Computed properties of PdAgN2 (R-3m)

PdAgN2 was derived from PdAgO2 (R-3m) by replacing O by N.

Method
The geometry is from r2SCAN (our DFT code, 500 eV cutoff) under symmetry constraints. Values from the hybrid HSE06 (our DFT code) follow a separate relaxation.

Computing times, on virtual CPUs of a shared AMD EPYC server
Method | k-points | One run
r2SCAN (our DFT code) | 14×14×14 | 56 s on 1 CPU
r2SCAN (VASP) | 14×14×14 | not given
r2SCAN (our DFT code, second run) | 14×14×14 | 85 s on 1 CPU
TM (VASP) | 14×14×14 | not given
HSE06 (our DFT code) | 11×11×11 | 38 s on 6 CPUs
One run is the wall time to compute the 4-atom cell from scratch, at fixed geometry with those k-points, plus any analysis of its bands, orbitals and charges, which differs between methods.

The plasma energy is the unscreened one, from the bands' slopes on the Fermi surface, which was sampled on a fine grid of its own, and not on the k-mesh. It is not the plasmon's energy, which is shifted by transitions between bands. Among metals that have been measured, Drude fits to optical data mostly come within 10% of such values for simple and noble metals. They are up to about 40% lower for transition metals and their compounds, and lower still for strongly correlated ones. The mean over directions is a root mean square. The product ρλ of resistivity and mean free path follows from the Fermi surface alone, which was sampled on a fine grid of its own, and not on the k-mesh. It assumes one mean free path λ for all electrons, and gives neither ρ nor λ by itself. The smaller it is, the less resistivity a thin film's or wire's surfaces add. As a guide to real films it is rough: among metals that have been measured, fits to resistivity against thickness match it for some, and are larger for most, at times tenfold. The mean over directions is a harmonic one. HSE06 tends to make a metal's bands too wide and its moments too large, so a GGA is often nearer to measurement.

Structure
The crystal is trigonal (R-3m). Its primitive cell in POSCAR format:
PdAgN2
1.0
-3.062 0 0
1.531 -2.6518 0
1.531 0.8839 6.1913
N Pd Ag
2 1 1
Direct
0.2202 0.1101 0.3302
0.7798 0.8899 0.6698
0 0.5 0.5
0 0 0

Properties
Property | Method and value
Formation energy (eV/atom) | r2SCAN gives 1.000, HSE06 gives 1.258
Volume per atom (Å³) | r2SCAN gives 12.57, HSE06 gives 12.43
Drude plasma energy (mean over directions), in eV | r2SCAN gives 3.76
Resistivity times mean free path, ρλ (mean over directions), in 10⁻¹⁶ Ω m² | r2SCAN gives 9.8

It has no band gap in r2SCAN. It has none in HSE06 either.

Stability
At 0 K, PBEsol in our DFT code finds no imaginary vibration in a supercell of 500 atoms, though HSE06 finds it unstable against strain. In r2SCAN it is unstable against its elements.